Relaxed structures: Ti4C3N

One point defect at a time was put into Ti4C3N: C vacancy (site 2 of 2); N-on-C antisite (site 2 of 2); N vacancy. The perfect cell has 32 atoms. Its lattice was held, and the atoms relaxed.

Ti4C3N (R-3m), relaxed in PBE (Quantum ESPRESSO):
{"group": "R-3m", "cell": {"a": 3.05, "c": 29.851}, "sites": [["C", "3b", 0, 0, 0.5], ["C", "6c", 0, 0, 0.2511], ["N", "3a", 0, 0, 0], ["Ti", "6c", 0, 0, 0.1254], ["Ti", "6c", 0, 0, 0.3758]]}

A neutral C vacancy (site 2 of 2) in Ti4C3N (R-3m), 32-atom cell, relaxed in PBE (Quantum ESPRESSO):
{"group": "R-3m", "cell": {"a": 6.1, "c": 29.851}, "sites": [["C", "6c", 0, 0, 0.2497], ["C", "9e", 0, 0.5, 0], ["C", "18h", 0.0024, 0.5012, 0.7506], ["N", "3b", 0, 0, 0.5], ["N", "9d", 0, 0.5, 0.5], ["Ti", "6c", 0, 0, 0.1232], ["Ti", "6c", 0, 0, 0.3742], ["Ti", "18h", 0.0017, 0.5009, 0.1252], ["Ti", "18h", 0.011, 0.5055, 0.3764]]}

A neutral N-on-C antisite (site 2 of 2) in Ti4C3N (R-3m), 32-atom cell, relaxed in PBE (Quantum ESPRESSO):
{"group": "R-3m", "cell": {"a": 6.1, "c": 29.851}, "sites": [["C", "6c", 0, 0, 0.2493], ["C", "9e", 0, 0.5, 0], ["C", "18h", 0.0008, 0.5004, 0.7509], ["N", "3a", 0, 0, 0], ["N", "3b", 0, 0, 0.5], ["N", "9d", 0, 0.5, 0.5], ["Ti", "6c", 0, 0, 0.1243], ["Ti", "6c", 0, 0, 0.3748], ["Ti", "18h", 0, 0.5, 0.3747], ["Ti", "18h", 0.0003, 0.5001, 0.8757]]}

A neutral N vacancy in Ti4C3N (R-3m), 32-atom cell, relaxed in PBE (Quantum ESPRESSO):
{"group": "R-3m", "cell": {"a": 6.1, "c": 29.851}, "sites": [["C", "3b", 0, 0, 0.5], ["C", "6c", 0, 0, 0.2513], ["C", "9d", 0, 0.5, 0.5], ["C", "18h", 0.0014, 0.5007, 0.7484], ["N", "9e", 0, 0.5, 0], ["Ti", "6c", 0, 0, 0.1245], ["Ti", "6c", 0, 0, 0.3757], ["Ti", "18h", 0.0012, 0.5006, 0.1258], ["Ti", "18h", 0.0113, 0.5056, 0.3765]]}
